Relaxed structures: Cd2SeTe

The crystal structure of Cd2SeTe was changed from P-4m2 to R3m or P3m1. The composition was held, and the atoms and the lattice relaxed within each structure's symmetry.

Cd2SeTe (R3m), relaxed in LDA (VASP):
{"group": "R3m", "cell": {"a": 4.402, "c": 21.566}, "sites": [["Cd", "3a", 0, 0, 0.0052], ["Cd", "3a", 0, 0, 0.4949], ["Se", "3a", 0, 0, 0.126], ["Te", "3a", 0, 0, 0.6238]]}
